Relaxed structures: Ni2CuAl4

The amount of Pd in Ni2CuAl4 was varied, by putting it in place of one Ni atom (site 2 of 2) in cells of 28 and 14 atoms. In each cell the atoms and the lattice relaxed.

Ni2CuAl4 (C2/m), relaxed in MS1 (VASP):
{"group": "C2/m", "cell": {"a": 4.121, "b": 4.122, "c": 21.579, "beta": 95.07}, "sites": [["Al", "4i", 0.0532, 0.5, 0.0596], ["Al", "4i", 0.1124, 0.5, 0.2001], ["Al", "4i", 0.1704, 0.5, 0.3292], ["Al", "4i", 0.2295, 0.5, 0.4572], ["Cu", "4i", 0.0822, 0, 0.1293], ["Ni", "4i", 0.1401, 0, 0.263], ["Ni", "4i", 0.2011, 0, 0.3972]]}

Ni2CuAl4 (C2/m), relaxed in HSE06 (our DFT code):
{"group": "C2/m", "cell": {"a": 4.125, "b": 4.125, "c": 21.657, "beta": 95.15}, "sites": [["Al", "4i", 0.0445, 0.5, 0.0598], ["Al", "4i", 0.1083, 0.5, 0.2016], ["Al", "4i", 0.1694, 0.5, 0.3303], ["Al", "4i", 0.2302, 0.5, 0.4579], ["Cu", "4i", 0.0748, 0, 0.1297], ["Ni", "4i", 0.1378, 0, 0.2642], ["Ni", "4i", 0.2023, 0, 0.3992]]}

Pd substituting for Ni (site 2 of 2) in Ni2CuAl4 (C2/m), 12.5% Pd, relaxed in PBEsol (our DFT code):
28
Lattice="0 4.0917 0 -4.0878 0 0.0086 0.1742 -2.0458 22.0549" pbc="T T T"
Al -1.959 0 1.267
Al -4.003 2.046 1.271
Cu -4.013 0 2.781
Cu -1.969 2.046 2.778
Al -1.968 0 4.333
Al -4.012 2.046 4.337
Ni -4.01 0 5.702
Ni -1.966 2.046 5.713
Al -1.963 0 7.135
Al -4.007 2.046 7.14
Pd -4.004 0 8.698
Ni -1.96 2.046 8.744
Al -1.957 0 10.189
Al -4.002 2.046 10.193
Al 0.088 0 12.083
Al -1.956 2.046 12.064
Ni -1.954 0 13.415
Ni 0.09 2.046 13.409
Al 0.093 0 14.872
Al -1.951 2.046 14.873
Ni -1.948 0 16.306
Ni 0.096 2.046 16.302
Al 0.098 0 17.674
Al -1.946 2.046 17.678
Cu -1.945 0 19.229
Cu 0.099 2.046 19.225
Al 0.089 0 20.736
Al -1.955 2.046 20.74

Pd substituting for Ni (site 2 of 2) in Ni2CuAl4 (C2/m), 25% Pd, relaxed in PBEsol (our DFT code):
14
Lattice="2.02 -2.0209 -0.013 2.02 2.0209 -0.013 -1.9471 0 22.884" pbc="T T T"
Al 1.988 0 1.232
Cu -0.016 0 2.781
Al 2.015 0 4.366
Ni 0.005 0 5.785
Al 2.033 0 7.217
Pd 0.023 0 8.942
Al 2.053 0 10.618
Al 0.042 0 12.637
Ni 2.071 0 14.059
Al 0.059 0 15.528
Ni 2.088 0 16.96
Al 0.077 0 18.386
Cu 2.109 0 19.974
Al 0.104 0 21.521

Pd substituting for Ni (site 2 of 2) in Ni2CuAl4 (C2/m), 25% Pd, relaxed in optPBE-vdW (VASP) (doubtful):
14
Lattice="2.0553 -2.0566 -0.0107 2.0553 2.0566 -0.0107 -1.9543 0 23.0107" pbc="T T T"
Al 2.056 0 1.236
Cu 0.011 0 2.793
Al 2.074 0 4.413
Ni 0.026 0 5.835
Al 2.088 0 7.281
Pd 0.04 0 9.014
Al 2.102 0 10.706
Al 0.054 0 12.693
Ni 2.116 0 14.116
Al 0.067 0 15.594
Ni 2.13 0 17.046
Al 0.082 0 18.469
Cu 2.147 0 20.088
Al 0.101 0 21.643

Pd substituting for Ni (site 2 of 2) in Ni2CuAl4 (C2/m), 25% Pd, relaxed in r2SCAN (VASP):
14
Lattice="2.0315 -2.0322 -0.0133 2.0315 2.0322 -0.0133 -1.9637 0 22.6609" pbc="T T T"
Al 1.99 0 1.228
Cu -0.026 0 2.762
Al 2.018 0 4.337
Ni -0.004 0 5.739
Al 2.037 0 7.166
Pd 0.015 0 8.891
Al 2.058 0 10.549
Al 0.042 0 12.504
Ni 2.084 0 13.89
Al 0.061 0 15.355
Ni 2.102 0 16.785
Al 0.081 0 18.188
Cu 2.126 0 19.756
Al 0.109 0 21.29

Pd substituting for Ni (site 2 of 2) in Ni2CuAl4 (C2/m), 25% Pd, relaxed in HSE06 (our DFT code):
14
Lattice="2.0667 -2.0667 -0.0092 2.0667 2.0667 -0.0092 -1.9542 0 22.1339" pbc="T T T"
Al 2.077 0 1.229
Cu 0.016 0 2.742
Al 2.09 0 4.295
Ni 0.029 0 5.65
Al 2.103 0 7.064
Pd 0.044 0 8.756
Al 2.118 0 10.311
Al 0.062 0 12.192
Ni 2.136 0 13.48
Al 0.076 0 14.949
Ni 2.15 0 16.382
Al 0.089 0 17.724
Cu 2.163 0 19.257
Al 0.102 0 20.777
